Ta3Nb3Ga2N2 (Cm)

This crystal was built from Ta3GaN (Cmcm) by replacing 50% of the Ta by Nb in an ordered pattern.

The geometry is from r2SCAN (our DFT code, 500 eV cutoff) under symmetry constraints. Values from the hybrid HSE06 (our DFT code), PBEsol (our DFT code) and the machine-learned potential PET-OMat-S follow a separate relaxation.

Computing times, on virtual CPUs of a shared AMD EPYC server
Method | k-points | One run
r2SCAN (our DFT code) | 11×11×4 | 3.1 min on 1 CPU
PBEsol (our DFT code) | 11×11×4 | 2.3 min on 1 CPU
r2SCAN+SOC (our DFT code) | 11×11×4 | 4.4 min on 4 CPUs
r2SCAN-L (VASP) | 11×11×4 | not given
HSE06 (our DFT code) | 10×10×4 | 2 min on 8 CPUs
PET-OMat-S | n/a | under 1 s on 1 CPU
One run is the wall time to compute the 10-atom cell from scratch, at fixed geometry with those k-points, plus any analysis of its bands, orbitals and charges, which differs between methods.

HSE06 tends to make a metal's bands too wide and its moments too large, so a GGA is often nearer to measurement. The density of states is a broadened average over interpolated bands, and can be 20% or more from the value at the Fermi level itself.

The crystal is monoclinic (Cm). Its primitive cell in extended XYZ format, in Å:
10
Lattice="1.6476 -5.2893 0.0028 1.6476 5.2893 -0.0028 0 -0.0044 8.2572" pbc="T T T"
N 1.648 5.283 8.25
N 1.648 -5.27 4.138
Ga 1.648 2.563 2.063
Ga 1.648 -2.571 6.194
Ta 1.648 -4.797 2.064
Ta 1.648 4.786 6.194
Ta 1.648 1.418 4.549
Nb 1.648 -1.424 0.425
Nb 1.648 1.417 7.825
Nb 1.648 -1.431 3.712

Property | r2SCAN | HSE06 | PBEsol | PET-OMat-S
Formation energy (eV/atom) | −0.771 | −0.780 | −0.777 | −0.677
Volume per atom (Å³) | 14.39 | 14.29 | 14.16 | 14.75
Bulk modulus (GPa) | 231 | n/a | 231 | 195
Density of states within 0.4 eV of E_F (states/eV per atom) | 0.41 | 0.35 | 0.45 | n/a
Shear modulus (GPa) | 104 | n/a | 105 | 78
Debye temperature from elasticity (K) | 414 | n/a | 413 | 359

It has no band gap in r2SCAN, and the states at the Fermi level are mainly Nb d and Ta d. It has none in HSE06 either.

At 0 K, PBEsol finds no imaginary vibration at the zone centre. Its r2SCAN energy of mixing from Ta3GaN and Nb3GaN in the Cmcm structure is −6 meV/atom.